Relaxed structures: TaWSe2Te2

Biaxial strain was applied to TaWSe2Te2 in the (0001) plane. Positive strain is tensile. The atoms and the rest of the lattice relaxed, so that the only stress is the imposed one.

TaWSe2Te2 (P3m1), relaxed in PBE+D3(BJ) (GPAW):
{"group": "P3m1", "cell": {"a": 3.427, "c": 26.532}, "sites": [["Se", "1a", 0, 0, 0.0664], ["Se", "1a", 0, 0, 0.1894], ["Se", "1c", "2/3", "1/3", 0.3021], ["Se", "1c", "2/3", "1/3", 0.8132], ["Ta", "1a", 0, 0, 0.8754], ["Ta", "1c", "2/3", "1/3", 0.627], ["Te", "1a", 0, 0, 0.5537], ["Te", "1a", 0, 0, 0.7002], ["Te", "1c", "2/3", "1/3", 0.4332], ["Te", "1c", "2/3", "1/3", 0.9487], ["W", "1a", 0, 0, 0.3629], ["W", "1c", "2/3", "1/3", 0.1279]]}

TaWSe2Te2 (P3m1), -1.5% biaxial strain in the (0001) plane, relaxed in PBE+D3(BJ) (GPAW):
{"group": "P3m1", "cell": {"a": 3.376, "c": 26.742}, "sites": [["Se", "1a", 0, 0, 0.066], ["Se", "1a", 0, 0, 0.1894], ["Se", "1c", "2/3", "1/3", 0.3013], ["Se", "1c", "2/3", "1/3", 0.8128], ["Ta", "1a", 0, 0, 0.8753], ["Ta", "1c", "2/3", "1/3", 0.6277], ["Te", "1a", 0, 0, 0.5534], ["Te", "1a", 0, 0, 0.7019], ["Te", "1c", "2/3", "1/3", 0.4329], ["Te", "1c", "2/3", "1/3", 0.9491], ["W", "1a", 0, 0, 0.3624], ["W", "1c", "2/3", "1/3", 0.1278]]}

TaWSe2Te2 (P3m1), -0.75% biaxial strain in the (0001) plane, relaxed in PBE+D3(BJ) (GPAW):
{"group": "P3m1", "cell": {"a": 3.402, "c": 26.649}, "sites": [["Se", "1a", 0, 0, 0.0662], ["Se", "1a", 0, 0, 0.1894], ["Se", "1c", "2/3", "1/3", 0.3016], ["Se", "1c", "2/3", "1/3", 0.8131], ["Ta", "1a", 0, 0, 0.8754], ["Ta", "1c", "2/3", "1/3", 0.6275], ["Te", "1a", 0, 0, 0.5536], ["Te", "1a", 0, 0, 0.7011], ["Te", "1c", "2/3", "1/3", 0.4329], ["Te", "1c", "2/3", "1/3", 0.9489], ["W", "1a", 0, 0, 0.3625], ["W", "1c", "2/3", "1/3", 0.1279]]}

TaWSe2Te2 (P3m1), +0.75% biaxial strain in the (0001) plane, relaxed in PBE+D3(BJ) (GPAW):
{"group": "P3m1", "cell": {"a": 3.453, "c": 26.405}, "sites": [["Se", "1a", 0, 0, 0.0666], ["Se", "1a", 0, 0, 0.1895], ["Se", "1c", "2/3", "1/3", 0.3028], ["Se", "1c", "2/3", "1/3", 0.8131], ["Ta", "1a", 0, 0, 0.8752], ["Ta", "1c", "2/3", "1/3", 0.6263], ["Te", "1a", 0, 0, 0.5535], ["Te", "1a", 0, 0, 0.6991], ["Te", "1c", "2/3", "1/3", 0.4338], ["Te", "1c", "2/3", "1/3", 0.9485], ["W", "1a", 0, 0, 0.3636], ["W", "1c", "2/3", "1/3", 0.1281]]}

TaWSe2Te2 (P3m1), +1.5% biaxial strain in the (0001) plane, relaxed in PBE+D3(BJ) (GPAW):
{"group": "P3m1", "cell": {"a": 3.479, "c": 26.307}, "sites": [["Se", "1a", 0, 0, 0.0667], ["Se", "1a", 0, 0, 0.1895], ["Se", "1c", "2/3", "1/3", 0.3033], ["Se", "1c", "2/3", "1/3", 0.8132], ["Ta", "1a", 0, 0, 0.8751], ["Ta", "1c", "2/3", "1/3", 0.6258], ["Te", "1a", 0, 0, 0.5535], ["Te", "1a", 0, 0, 0.6983], ["Te", "1c", "2/3", "1/3", 0.4341], ["Te", "1c", "2/3", "1/3", 0.9483], ["W", "1a", 0, 0, 0.364], ["W", "1c", "2/3", "1/3", 0.1282]]}

TaWSe2Te2 (P3m1), +1.5% biaxial strain in the (0001) plane, other dimensions held, relaxed in PBE+D3(BJ) (GPAW):
{"group": "P3m1", "cell": {"a": 3.479, "c": 26.533}, "sites": [["Se", "1a", 0, 0, 0.0671], ["Se", "1a", 0, 0, 0.189], ["Se", "1c", "2/3", "1/3", 0.3039], ["Se", "1c", "2/3", "1/3", 0.8135], ["Ta", "1a", 0, 0, 0.8749], ["Ta", "1c", "2/3", "1/3", 0.6259], ["Te", "1a", 0, 0, 0.5541], ["Te", "1a", 0, 0, 0.6979], ["Te", "1c", "2/3", "1/3", 0.4337], ["Te", "1c", "2/3", "1/3", 0.9476], ["W", "1a", 0, 0, 0.3642], ["W", "1c", "2/3", "1/3", 0.1281]]}
